Relaxed structures: PdNiAg2

Biaxial strain was applied to PdNiAg2 in the (010) plane. Positive strain is tensile. Indices refer to the conventional cell of the ordered crystal (Pmmm). On the tetragonal axes of the simpler crystal in which Ni and Pd aren't told apart, (010) is of the type {001}. The atoms and the rest of the lattice relaxed, so that the only stress is the imposed one.

PdNiAg2 (Pmmm), -0.8% biaxial strain in the (010) plane, spin-polarized, relaxed in PBE (GPAW):
{"group": "Pmmm", "cell": {"a": 2.777, "b": 3.984, "c": 5.548}, "sites": [["Ag", "2t", 0.5, 0.5, 0.2425], ["Ni", "1a", 0, 0, 0], ["Pd", "1c", 0, 0, 0.5]]}

PdNiAg2 (Pmmm), +0.8% biaxial strain in the (010) plane, spin-polarized, relaxed in PBE (GPAW):
{"group": "Pmmm", "cell": {"a": 2.822, "b": 3.89, "c": 5.637}, "sites": [["Ag", "2t", 0.5, 0.5, 0.2412], ["Ni", "1a", 0, 0, 0], ["Pd", "1c", 0, 0, 0.5]]}

PdNiAg2 (Pmmm), +1.6% biaxial strain in the (010) plane, spin-polarized, relaxed in PBE (GPAW):
{"group": "Pmmm", "cell": {"a": 2.845, "b": 3.84, "c": 5.682}, "sites": [["Ag", "2t", 0.5, 0.5, 0.2405], ["Ni", "1a", 0, 0, 0], ["Pd", "1c", 0, 0, 0.5]]}

PdNiAg2 (Pmmm), +1.6% biaxial strain in the (010) plane, other dimensions held, spin-polarized, relaxed in PBE (GPAW):
{"group": "Pmmm", "cell": {"a": 2.845, "b": 3.938, "c": 5.682}, "sites": [["Ag", "2t", 0.5, 0.5, 0.2414], ["Ni", "1a", 0, 0, 0], ["Pd", "1c", 0, 0, 0.5]]}
